Relaxed structures: ScFe2

In ScFe2, the spins of the Fe atoms were started parallel, alternating in sign from one plane of Fe to the next, or absent. The atoms, the lattice and the sizes of the moments relaxed in each state.

ScFe2 (P63/mmc), spins ferromagnetic, relaxed in PBEsol (VASP):
{"group": "P6_3/mmc", "cell": {"a": 4.823, "c": 7.92}, "sites": [["Fe", "2a", 0, 0, 0], ["Fe", "6h", 0.1681, 0.3362, 0.75], ["Sc", "4f", "1/3", "2/3", 0.0628]]}
